Relaxed structures: InTe

In a sheet of InTe, a fraction x of the Te atoms was replaced by S. Every composition used one cell of 12 atoms with 6 of these sites, and the atoms and the in-plane lattice relaxed.

A sheet of In6Te5S, relaxed in PBE (GPAW):
12
Lattice="6.4252 3.7096 0 -6.4252 3.7096 0 0 0 18.5208" pbc="T T F"
Te -4.283 2.473 6.43
Te 4.283 2.473 6.43
S 0 2.473 6.757
In 0 0.119 7.817
In -2.039 3.65 7.817
In 2.039 3.65 7.817
In 0 0.036 10.63
In -2.111 3.692 10.63
In 2.111 3.692 10.63
Te -4.283 2.473 12.026
Te 4.283 2.473 12.026
Te 0 2.473 12.116

A sheet of In2TeS, relaxed in PBE (GPAW):
12
Lattice="6.1855 3.5712 0 -6.1855 3.5712 0 0 0 18.3445" pbc="T T F"
Te -4.124 2.381 6.227
S 0 2.381 6.662
S 4.124 2.381 6.662
In -0.061 0.035 7.728
In 2.062 3.501 7.728
In -2.001 3.606 7.728
In -6.121 3.534 10.541
In -2.126 3.534 10.541
In 2.062 3.645 10.541
S -4.124 2.381 11.622
Te 0 2.381 12.043
Te 4.124 2.381 12.043

A sheet of In6TeS5, relaxed in PBE (GPAW):
12
Lattice="5.9649 3.4438 0 -5.9649 3.4438 0 0 0 18.1681" pbc="T T F"
S -3.977 2.296 6.508
S 0 2.296 6.491
S 3.977 2.296 6.491
In -0.004 0.002 7.638
In -1.984 3.446 7.638
In 1.988 3.439 7.638
In -0.05 0.029 10.455
In 1.988 3.386 10.455
In -1.938 3.473 10.455
S 0 2.296 11.604
S 3.977 2.296 11.604
Te -3.977 2.296 12.034
